Relaxed structures: NbWSe4

Sheets with different numbers of (100) layers were taken from layered NbWSe4, stacked as in the bulk. Indices refer to the conventional cell of the ordered crystal (Cm). On the hexagonal axes of the simpler crystal in which Nb and W aren't told apart, (100) is of the type {0001}. Each sheet stands free in vacuum, and its atoms and in-plane lattice relaxed.

A sheet of NbWSe4 (Cm), 1 layer, relaxed in PBE+D3(BJ):
6
Lattice="5.8268 0 0 0 3.3674 0 0 0 16.418" pbc="T T F"
Se 0.99 1.684 6.491
Se 3.864 0 6.566
Nb 0.06 0 8.208
W 2.856 1.684 8.208
Se 3.864 0 9.851
Se 0.99 1.684 9.925

A sheet of NbWSe4 (Cm), 2 layers, relaxed in PBE+D3(BJ):
12
Lattice="5.8084 0 0 0 3.3563 0 0 0 22.6355" pbc="T T F"
Se 3.844 0 6.544
Se 0.985 1.678 6.458
Nb 0.056 0 8.188
W 2.838 1.678 8.197
Se 3.85 0 9.83
Se 0.976 1.678 9.905
Se 0.01 0 12.73
Se 2.883 1.678 12.804
W 1.872 0 14.436
Nb 4.896 1.678 14.444
Se 2.876 1.678 16.091
Se 0.017 0 16.176

A sheet of NbWSe4 (Cm), 3 layers, relaxed in PBE+D3(BJ):
18
Lattice="5.8057 0 0 0 3.3553 0 0 0 28.8531" pbc="T T F"
Se 0.978 1.678 6.444
Se 3.835 0 6.532
Nb 0.05 0 8.178
W 2.829 1.678 8.187
Se 3.843 0 9.819
Se 0.968 1.678 9.894
Se 0.007 0 12.713
Se 2.873 1.678 12.786
W 1.87 0 14.427
Nb 4.883 1.678 14.426
Se 0.006 0 16.144
Se 2.872 1.678 16.071
Se 1.912 0 19.031
Se 4.843 1.678 18.957
Nb 3.923 0 20.67
W 0.9 1.678 20.661
Se 1.903 0 22.319
Se 4.852 1.678 22.404
